Relaxed structures: TeSe3O

Biaxial strain was applied to TeSe3O in the (010) plane. Positive strain is tensile. Indices refer to the conventional cell of the ordered crystal (P1). The atoms and the rest of the lattice relaxed, so that the only stress is the imposed one.

TeSe3O (P1), relaxed in r2SCAN+D3(BJ)-ATM:
10
Lattice="0.6246 -4.2878 -0.0726 1.2027 0.7101 6.0791 -10.0221 -0.0663 -0.0316" pbc="T T T"
Se -3.5 -0.975 1.277
Se 0.023 -1.537 1.95
Te -7.622 -1.037 3.282
Se -2.759 -0.119 3.358
O -7.57 -2.882 3.565
Se -3.931 -3.174 4.206
O 1.122 -0.811 4.803
Se -5.835 -0.541 5.365
Se -0.683 -3.072 5.809
Te -8.1 -3.63 5.942

TeSe3O (P1), relaxed in r2SCAN50:
10
Lattice="0.5953 -4.424 -0.1179 1.2573 0.8116 6.1342 -10.421 -0.1946 -0.0291" pbc="T T T"
Te -0.017 -0.053 0.105
Se -3.53 -1.016 1.216
Se -0.031 -1.531 2.004
Se -2.981 -0.206 3.308
Te -7.928 -1.068 3.466
O -7.902 -2.859 3.642
Se -4.217 -3.473 3.986
O -9.184 -0.846 4.891
Se -6.05 -0.646 5.225
Se -0.648 -3.143 5.84

TeSe3O (P1), -2% biaxial strain in the (010) plane, relaxed in HSE06 (doubtful: two programs disagree under PBEsol):
10
Lattice="0.5814 -4.37 -0.0792 1.2236 0.7461 6.3765 -10.2391 -0.197 -0.0224" pbc="T T T"
Te -0.033 -0.039 0.036
Se -3.505 -1.057 1.397
Se 0.021 -1.555 1.953
Se -2.846 -0.199 3.478
Te -7.783 -1.088 3.625
O -7.743 -2.91 3.796
Se -4.082 -3.375 4.276
O 1.122 -0.73 5.059
Se -5.932 -0.622 5.476
Se -0.806 -3.222 6.16

TeSe3O (P1), -2% biaxial strain in the (010) plane, relaxed in PBEsol (doubtful: two programs disagree under PBEsol):
10
Lattice="0.6202 -3.9467 0.0083 1.0809 0.5212 6.1918 -9.5757 -0.002 0.0666" pbc="T T T"
Se -3.508 -0.939 1.393
Se 0.021 -1.548 1.947
Se -2.585 -0.103 3.435
Te -7.258 -0.904 3.451
O -7.246 -2.875 3.8
Se -3.723 -2.691 4.482
O 1.028 -1.042 4.905
Se -5.521 -0.52 5.603
Se -0.863 -2.964 5.992
Te -7.797 -3.357 6.201

TeSe3O (P1), -2% biaxial strain in the (010) plane, relaxed in r2SCAN (doubtful: two programs disagree under PBEsol):
10
Lattice="0.6078 -4.287 -0.0725 1.1878 0.7126 6.2276 -10.1194 -0.1158 0.0042" pbc="T T T"
Se -3.518 -0.991 1.327
Se 0.024 -1.542 1.964
Se -2.818 -0.139 3.424
Te -7.708 -1.057 3.47
O -7.672 -2.899 3.718
Se -4.016 -3.213 4.279
O 1.106 -0.798 4.931
Se -5.892 -0.567 5.47
Se -0.759 -3.105 5.976
Te -8.878 0.592 6.229

TeSe3O (P1), -2% biaxial strain in the (010) plane, relaxed in r2SCAN+D3(BJ)-ATM:
10
Lattice="0.6102 -4.1989 -0.0582 1.1492 0.6723 6.1503 -9.8247 -0.0673 0.0051" pbc="T T T"
Se -3.5 -0.959 1.326
Se 0.028 -1.538 1.947
Te -7.463 -1.021 3.378
Se -2.693 -0.112 3.385
O -7.427 -2.877 3.664
Se -3.858 -3.07 4.299
O 1.063 -0.844 4.853
Se -5.704 -0.539 5.482
Se -0.762 -3.039 5.897
Te -7.979 -3.576 6.056

TeSe3O (P1), -2% biaxial strain in the (010) plane, relaxed in r2SCAN50:
10
Lattice="0.5862 -4.3344 -0.1113 1.2096 0.7864 6.2117 -10.2378 -0.1845 -0.002" pbc="T T T"
Te -0.038 -0.051 0.091
Se -3.537 -0.998 1.272
Se -0.029 -1.534 1.989
Se -2.898 -0.187 3.339
Te -7.783 -1.034 3.555
O -7.757 -2.828 3.722
Se -4.114 -3.359 4.087
O -9.062 -0.85 4.968
Se -5.928 -0.621 5.332
Se -0.733 -3.095 5.925

TeSe3O (P1), -1% biaxial strain in the (010) plane, relaxed in HSE06 (doubtful: two programs disagree under PBEsol):
10
Lattice="0.5875 -4.4147 -0.0791 1.2518 0.7546 6.3648 -10.3438 -0.1999 -0.0413" pbc="T T T"
Te -0.033 -0.041 0.042
Se -3.505 -1.075 1.386
Se 0.027 -1.556 1.953
Se -2.885 -0.214 3.479
Te -7.86 -1.098 3.598
O -7.823 -2.917 3.767
Se -4.127 -3.437 4.248
O 1.154 -0.719 5.05
Se -5.999 -0.631 5.437
Se -0.772 -3.259 6.156

TeSe3O (P1), -1% biaxial strain in the (010) plane, relaxed in PBEsol (doubtful: two programs disagree under PBEsol):
10
Lattice="0.6266 -3.9871 0.0023 1.1149 0.5399 6.1491 -9.6734 -0.0022 0.0353" pbc="T T T"
Se -3.505 -0.952 1.375
Se 0.02 -1.545 1.939
Te -7.337 -0.915 3.383
Se -2.601 -0.101 3.419
O -7.306 -2.877 3.728
Se -3.744 -2.746 4.437
O 1.057 -1.021 4.872
Se -5.586 -0.52 5.526
Se -0.825 -2.979 5.942
Te -7.854 -3.374 6.119

TeSe3O (P1), -1% biaxial strain in the (010) plane, relaxed in r2SCAN (doubtful: two programs disagree under PBEsol):
10
Lattice="0.6142 -4.331 -0.0805 1.2139 0.7326 6.1955 -10.2228 -0.1178 -0.0114" pbc="T T T"
Te -10.165 -0.125 -0.009
Se -3.518 -0.998 1.304
Se 0.021 -1.538 1.969
Te -7.79 -1.063 3.429
Se -2.856 -0.144 3.412
O -7.753 -2.903 3.673
Se -4.06 -3.266 4.232
O 1.138 -0.782 4.911
Se -5.96 -0.572 5.415
Se -0.72 -3.12 5.935

TeSe3O (P1), -1% biaxial strain in the (010) plane, relaxed in r2SCAN+D3(BJ)-ATM:
10
Lattice="0.6165 -4.2419 -0.0649 1.1766 0.6907 6.1136 -9.9251 -0.0687 -0.0136" pbc="T T T"
Se -3.502 -0.968 1.302
Se 0.025 -1.537 1.947
Te -7.543 -1.031 3.329
Se -2.725 -0.116 3.372
O -7.499 -2.881 3.613
Se -3.894 -3.121 4.255
O 1.093 -0.827 4.826
Se -5.77 -0.541 5.422
Se -0.725 -3.056 5.852
Te -8.043 -3.604 5.998

TeSe3O (P1), -1% biaxial strain in the (010) plane, relaxed in r2SCAN50:
10
Lattice="0.5924 -4.3788 -0.1135 1.2379 0.7979 6.181 -10.3424 -0.1873 -0.0204" pbc="T T T"
Te -0.032 -0.052 0.097
Se -3.536 -1.009 1.248
Se -0.029 -1.533 1.994
Se -2.94 -0.197 3.329
Te -7.862 -1.047 3.513
O -7.839 -2.84 3.683
Se -4.163 -3.416 4.042
O -9.132 -0.846 4.93
Se -5.995 -0.632 5.278
Se -0.69 -3.123 5.894

TeSe3O (P1), +1% biaxial strain in the (010) plane, relaxed in HSE06 (doubtful: two programs disagree under PBEsol):
10
Lattice="0.5996 -4.5042 -0.083 1.3046 0.7791 6.2462 -10.5529 -0.2055 -0.0773" pbc="T T T"
Te 0.009 -0.044 0.052
Se -3.499 -1.072 1.309
Se 0.025 -1.544 1.977
Se -2.986 -0.234 3.438
Te -8.032 -1.141 3.455
O -7.991 -2.955 3.643
Se -4.252 -3.559 4.128
O 1.22 -0.711 4.965
Se -6.155 -0.665 5.295
Se -0.651 -3.28 6.032

TeSe3O (P1), +1% biaxial strain in the (010) plane, relaxed in PBEsol (doubtful: two programs disagree under PBEsol):
10
Lattice="0.6393 -4.0679 -0.0149 1.1872 0.584 6.0794 -9.8688 -0.0024 -0.0404" pbc="T T T"
Se -3.49 -0.974 1.349
Se 0.024 -1.539 1.924
Te -7.494 -0.943 3.236
Se -2.631 -0.093 3.399
O -7.436 -2.869 3.576
Se -3.787 -2.847 4.343
O 1.117 -0.97 4.812
Se -5.72 -0.514 5.369
Te -7.958 -3.406 5.948
Se -0.739 -3.001 5.86

TeSe3O (P1), +1% biaxial strain in the (010) plane, relaxed in r2SCAN (doubtful: two programs disagree under PBEsol):
10
Lattice="0.6269 -4.4189 -0.0897 1.2714 0.7639 6.1166 -10.4295 -0.1219 -0.0555" pbc="T T T"
Te -10.346 -0.132 -0.043
Se -3.509 -1.008 1.245
Se 0.02 -1.532 1.981
Te -7.958 -1.091 3.318
Se -2.942 -0.158 3.382
O -7.909 -2.924 3.57
Se -4.162 -3.378 4.124
O 1.204 -0.761 4.86
Se -6.102 -0.588 5.29
Se -0.616 -3.151 5.844

TeSe3O (P1), +1% biaxial strain in the (010) plane, relaxed in r2SCAN+D3(BJ)-ATM:
10
Lattice="0.6292 -4.3281 -0.08 1.2281 0.7294 6.046 -10.1257 -0.0716 -0.0496" pbc="T T T"
Se -3.499 -0.982 1.251
Se 0.02 -1.537 1.954
Te -7.707 -1.047 3.238
Se -2.799 -0.125 3.345
O -7.648 -2.888 3.519
Se -3.978 -3.225 4.158
O 1.151 -0.795 4.782
Se -5.906 -0.546 5.306
Se -0.644 -3.083 5.766
Te -8.168 -3.659 5.891

TeSe3O (P1), +1% biaxial strain in the (010) plane, relaxed in r2SCAN50:
10
Lattice="0.6046 -4.4675 -0.1128 1.2925 0.8143 6.069 -10.5515 -0.1929 -0.0576" pbc="T T T"
Te 0.004 -0.053 0.119
Se -3.522 -1.017 1.17
Se -0.036 -1.52 2.026
Se -3.042 -0.212 3.284
Te -8.033 -1.095 3.383
O -8.006 -2.883 3.569
Se -4.294 -3.534 3.914
O -9.264 -0.851 4.825
Se -6.138 -0.67 5.134
Se -0.573 -3.162 5.775

TeSe3O (P1), +2% biaxial strain in the (010) plane, relaxed in HSE06 (doubtful: two programs disagree under PBEsol):
10
Lattice="0.6058 -4.5484 -0.0848 1.3375 0.7952 6.2192 -10.6575 -0.2087 -0.1011" pbc="T T T"
Te -10.635 -0.257 -0.044
Se -3.494 -1.077 1.285
Se 0.028 -1.541 1.987
Te -8.11 -1.155 3.408
Se -3.031 -0.238 3.425
O -8.07 -2.967 3.603
Se -4.306 -3.614 4.078
O -9.398 -0.911 4.85
Se -6.221 -0.673 5.24
Se -0.594 -3.297 6.004

TeSe3O (P1), +2% biaxial strain in the (010) plane, relaxed in PBEsol (doubtful: two programs disagree under PBEsol):
10
Lattice="0.6458 -4.1079 -0.0235 1.2274 0.6093 6.0472 -9.9667 -0.0031 -0.0809" pbc="T T T"
Se -3.478 -0.983 1.338
Se 0.027 -1.535 1.918
Te -7.571 -0.954 3.159
Se -2.646 -0.088 3.392
O -7.501 -2.864 3.497
Se -3.808 -2.894 4.296
O 1.15 -0.942 4.782
Se -5.786 -0.509 5.289
Se -0.688 -3.008 5.823
Te -8.005 -3.422 5.862

TeSe3O (P1), +2% biaxial strain in the (010) plane, relaxed in r2SCAN (doubtful: two programs disagree under PBEsol):
10
Lattice="0.6333 -4.4623 -0.0942 1.3049 0.7833 6.0746 -10.5328 -0.1244 -0.0801" pbc="T T T"
Te -10.433 -0.134 -0.064
Se -3.5 -1.01 1.216
Se 0.023 -1.529 1.988
Te -8.041 -1.104 3.256
Se -2.984 -0.163 3.367
O -7.988 -2.934 3.515
Se -4.211 -3.432 4.067
O -9.292 -0.87 4.752
Se -6.173 -0.595 5.222
Se -0.554 -3.162 5.796

TeSe3O (P1), +2% biaxial strain in the (010) plane, relaxed in r2SCAN+D3(BJ)-ATM:
10
Lattice="0.6358 -4.3706 -0.0852 1.2556 0.7489 6.0098 -10.2259 -0.0735 -0.0656" pbc="T T T"
Se -3.496 -0.987 1.224
Se 0.018 -1.533 1.961
Te -7.789 -1.056 3.193
Se -2.839 -0.13 3.331
O -7.724 -2.894 3.474
Se -4.024 -3.278 4.107
O 1.184 -0.779 4.761
Se -5.972 -0.548 5.251
Se -0.597 -3.096 5.722
Te -8.226 -3.685 5.842

TeSe3O (P1), +2% biaxial strain in the (010) plane, relaxed in r2SCAN50:
10
Lattice="0.6108 -4.5112 -0.1091 1.327 0.8233 6.0157 -10.6561 -0.1961 -0.0826" pbc="T T T"
Te 0.026 -0.051 0.126
Se -3.511 -1.017 1.136
Se -0.035 -1.511 2.041
Te -8.116 -1.12 3.313
Se -3.087 -0.22 3.262
O -8.092 -2.907 3.509
Se -4.353 -3.594 3.854
O -9.326 -0.854 4.77
Se -6.208 -0.692 5.056
Se -0.505 -3.18 5.724

TeSe3O (P1), +2% biaxial strain in the (010) plane, other dimensions held, relaxed in HSE06 (doubtful: two programs disagree under PBEsol):
10
Lattice="0.6055 -4.5488 -0.0839 1.2999 0.78 6.3128 -10.6573 -0.2069 -0.0534" pbc="T T T"
Te -0.007 -0.055 0.077
Se -3.515 -1.089 1.317
Se 0.013 -1.547 1.995
Se -3.048 -0.244 3.455
Te -8.122 -1.146 3.56
O -8.092 -2.959 3.729
Se -4.317 -3.624 4.132
O -9.422 -0.922 4.992
Se -6.209 -0.672 5.34
Se -0.668 -3.339 6.107

TeSe3O (P1), +2% biaxial strain in the (010) plane, other dimensions held, relaxed in PBEsol (doubtful: two programs disagree under PBEsol):
10
Lattice="0.6457 -4.1082 -0.0053 1.1762 0.5715 6.1132 -9.9665 -0.0024 -0.0041" pbc="T T T"
Se -3.491 -0.985 1.348
Se 0.017 -1.542 1.932
Te -7.591 -0.984 3.323
Se -2.694 -0.104 3.423
O -7.537 -2.892 3.655
Se -3.851 -2.92 4.366
O 1.112 -0.977 4.852
Se -5.795 -0.52 5.411
Se -0.749 -3.059 5.913
Te -8.063 -3.464 6.044

TeSe3O (P1), +2% biaxial strain in the (010) plane, other dimensions held, relaxed in r2SCAN (doubtful: two programs disagree under PBEsol):
10
Lattice="0.633 -4.4626 -0.0872 1.2674 0.7606 6.1539 -10.5327 -0.1224 -0.0326" pbc="T T T"
Te -10.458 -0.141 0.004
Se -3.516 -1.019 1.245
Se 0.012 -1.536 1.995
Te -8.048 -1.107 3.395
Se -3.003 -0.171 3.397
O -8.012 -2.936 3.634
Se -4.229 -3.449 4.123
O 1.211 -0.762 4.906
Se -6.167 -0.601 5.315
Se -0.622 -3.205 5.891

TeSe3O (P1), +2% biaxial strain in the (010) plane, other dimensions held, relaxed in r2SCAN+D3(BJ)-ATM:
10
Lattice="0.6354 -4.3708 -0.0744 1.2262 0.7222 6.0805 -10.2259 -0.0717 -0.0307" pbc="T T T"
Se -3.508 -0.993 1.25
Se 0.013 -1.538 1.969
Te -7.793 -1.066 3.307
Se -2.855 -0.14 3.361
O -7.743 -2.902 3.571
Se -4.039 -3.295 4.164
O 1.158 -0.801 4.823
Se -5.971 -0.558 5.33
Se -0.648 -3.14 5.814
Te -8.91 0.651 6.048

TeSe3O (P1), +2% biaxial strain in the (010) plane, other dimensions held, relaxed in r2SCAN50:
10
Lattice="0.6105 -4.5118 -0.1173 1.289 0.8207 6.1206 -10.656 -0.1941 -0.0366" pbc="T T T"
Te -0.004 -0.062 0.138
Se -3.535 -1.031 1.177
Se -0.048 -1.527 2.039
Se -3.101 -0.22 3.299
Te -8.126 -1.099 3.466
O -8.107 -2.885 3.647
Se -4.36 -3.592 3.905
O -9.356 -0.847 4.908
Se -6.2 -0.67 5.163
Se -0.582 -3.217 5.831
